In5N3As2 (I4/mmm)

The starting structure is that of InN (Fm-3m), with 2/5 of the N replaced by As in one ordered arrangement.

How was it computed?
The geometry is from r2SCAN (VASP, 520 eV cutoff) under symmetry constraints. Values from PBEsol (VASP) and the machine-learned potential PET-OMAD-S follow a separate relaxation.

Computing times, on virtual CPUs of a shared Intel Xeon server
Method | k-points | One run
r2SCAN (VASP) | 8×8×8 | 5.3 min on 4 CPUs
PBEsol (VASP) | 8×8×8 | 3.4 min on 2 CPUs
OFR2 (VASP) | 8×8×8 | 5.1 min on 2 CPUs
LAK (VASP) | 8×8×8 | 12 min on 4 CPUs
PET-OMAD-S | n/a | under 1 s on 1 CPU
One run is the wall time to compute the 10-atom cell from scratch, at fixed geometry with those k-points, plus any analysis of its bands, orbitals and charges, which differs between methods.

A machine-learned potential finds that this structure, once disturbed, distorts and gains at least 198 meV per atom. The density of states is a broadened average over interpolated bands, and can be 20% or more from the value at the Fermi level itself. A review of the runs doubts the density of states from r2SCAN (VASP), as the k-mesh, or the interpolation on it, may be too coarse.

Where are the atoms?
The crystal is tetragonal (I4/mmm). Its primitive cell in POSCAR format:
In5N3As2
1.0
0 -3.5913 0
-3.5913 0 0
1.7957 -1.7957 -13.6843
N As In
3 2 5
Direct
0.5 0.5 0
0.2901 0.7099 0.4197
0.7099 0.2901 0.5803
0.8928 0.1072 0.2145
0.1072 0.8928 0.7855
0.583 0.417 0.834
0 0 0
0.417 0.583 0.166
0.7897 0.2103 0.4206
0.2103 0.7897 0.5794

What does the calculation predict?
Method | Formation energy (eV/atom) | Volume per atom (Å³) | Bulk modulus (GPa) | Density of states at E_F (states/eV per atom)
r2SCAN | 0.332 | 17.65 | n/a | 0.39
PBEsol | 0.389 | 17.49 | n/a | 0.41
PET-OMAD-S | 0.395 | 17.52 | 83 | n/a

It has no band gap in r2SCAN. The hybrid HSE06 in the program VASP has no result, as it failed a test of convergence.

What is known of its stability?
At 0 K, PET-OMAD-S finds it unstable, with imaginary vibration at the zone centre (down to 101i cm⁻¹). In r2SCAN it is unstable against its elements.